Ta3MoAl2C2 (P3m1)

This crystal was built from Nb3MoAl2C2 (P3m1; itself made from Nb2AlC by substitution) by replacing Nb by Ta.

r2SCAN: meta-GGA DFT (our DFT code), gave the structure
PBEsol: plane-wave DFT (our DFT code), relaxed for itself

Computing times, on virtual CPUs of a shared AMD EPYC server
Method | k-points | One run
r2SCAN (our DFT code) | 15×15×3 | 97 s on 1 CPU
PBEsol (our DFT code) | 15×15×3 | 51 s on 1 CPU
TM (VASP) | 15×15×3 | not given
r2SCAN+SOC (our DFT code) | 15×15×3 | 2.3 min on 6 CPUs
HSE06 (our DFT code) | 12×12×3 | 71 s on 6 CPUs
HSE03 (our DFT code) | 12×12×3 | 69 s on 6 CPUs
PBEsol+DMFT (w2dynamics) | 14×14×4 | not given
One run is the wall time to compute the 8-atom cell from scratch, at fixed geometry with those k-points, plus any analysis of its bands, orbitals and charges, which differs between methods. DMFT's k-points and times are for primitive cells, which can have fewer atoms, and one run covers its bands and all the iterations of its loop.

The formation energy's elemental references include diamond-cubic C. The resistivity is only the part that phonons cause in a perfect, ordered crystal, by the Boltzmann equation with harmonic phonons and no thermal expansion. In tests, half of 74 compounds measured 1.1 to 2 times r2SCAN's value, or 1.2 to 2.1 times PBEsol's, in part from their defects. A quarter measured more, carbides often several times as much, and a few about a third less than was computed. Spin-orbit coupling is left out, and can matter with Ta: in tests with Ta, W, Re, Ir and Pt, leaving it out put the resistivity 4 to 36% low. The mean over directions is the inverse of the mean conductivity, and is near a polycrystal's value.

The crystal is trigonal (P3m1). Its primitive cell in fractional coordinates:
a, b, c = 3.068, 3.068, 13.754 Å; α, β, γ = 90°, 90°, 120°
C 0.3333 0.6667 0.9984
C 0.3333 0.6667 0.5051
Al 0.6667 0.3333 0.744
Al 0 0 0.252
Ta 0.6667 0.3333 0.0903
Ta 0 0 0.9069
Ta 0.6667 0.3333 0.414
Mo 0 0 0.5893

Property | Method and value
Formation energy (eV/atom) | r2SCAN gives −0.512, PBEsol gives −0.491
Volume per atom (Å³) | r2SCAN gives 14.02, PBEsol gives 13.86
Resistivity from phonons at 300 K (mean over directions), in μΩ cm | r2SCAN gives 20.1, PBEsol gives 18.0
Bulk modulus (GPa) | PBEsol gives 203

It has no band gap in r2SCAN, and the states at the Fermi level are mainly Ta d and Mo d. It has none in HSE06 or HSE03 either. Dynamical mean-field theory (PBEsol+DMFT in w2dynamics; U = 3.2 eV and J = 0.53 eV on Mo d) describes the paramagnet at 600 K. Such results depend on U and J. The paramagnet is a Fermi liquid. It has a mass enhancement of 1.0 and no large unscreened d moment.

At 0 K, r2SCAN finds no imaginary vibration in a supercell of 400 atoms.